Computed properties of InGa2Bi3 (P3m1)

The starting structure is that of GaBi (F-43m), with 1/3 of the Ga replaced by In in one ordered arrangement.

PBE: plane-wave DFT (Quantum ESPRESSO), gave the structure
MACE-MPA-0: machine-learned potential, relaxed for itself
r2SCAN: meta-GGA DFT (VASP), at the PBE geometry

Computing times, on virtual CPUs of a shared server
Method | k-points | One run
PBE (Quantum ESPRESSO) | 10×10×4 | 2.9 min on 8 CPUs
r2SCAN (VASP) | 10×10×4 | not given
MACE-MPA-0 | n/a | under 1 s on 1 CPU
One run is the wall time to compute the 6-atom cell from scratch, at fixed geometry with those k-points, plus any analysis of its bands, orbitals and charges, which differs between methods.

The density of states is a broadened average over interpolated bands, and can be 20% or more from the value at the Fermi level itself.

data_InGa2Bi3
_symmetry_space_group_name_H-M 'P3m1'
_symmetry_Int_Tables_number 156
_cell_length_a 4.652
_cell_length_b 4.652
_cell_length_c 11.453
_cell_angle_alpha 90
_cell_angle_beta 90
_cell_angle_gamma 120
loop_
_atom_site_label
_atom_site_fract_x
_atom_site_fract_y
_atom_site_fract_z
Ga1 0 0 0.7553
Ga2 0.3333 0.6667 0.077
In1 0.6667 0.3333 0.4196
Bi1 0 0 0.9996
Bi2 0.6667 0.3333 0.6779
Bi3 0.3333 0.6667 0.3207

Formation energy (eV/atom): PBE gives 0.018, MACE-MPA-0 gives 0.024
Bulk modulus (GPa): MACE-MPA-0 gives 37
Density of states within 0.4 eV of E_F (states/eV per atom): PBE gives 0.17, r2SCAN gives 0.13
Shear modulus (GPa): MACE-MPA-0 gives 13

At 0 K, local-orbital PBEsol in the program SIESTA finds no imaginary vibration at the zone centre.